Relaxed structures: Cs2CuAlCl6

In Cs2CuAlCl6, every Al atom was replaced by Sc, Ga or In. Each began in the structure of Cs2CuAlCl6, and the atoms and the lattice relaxed within its symmetry.

Cs2CuScCl6 (P-3m1), held on the lattice of Cs2CuAlCl6, relaxed in PBEsol (GPAW):
{"group": "P-3m1", "cell": {"a": 7.106, "c": 5.973}, "sites": [["Cl", "6i", 0.162, 0.3239, 0.2549], ["Cs", "2d", "1/3", "2/3", 0.7577], ["Cu", "1a", 0, 0, 0], ["Sc", "1b", 0, 0, 0.5]]}
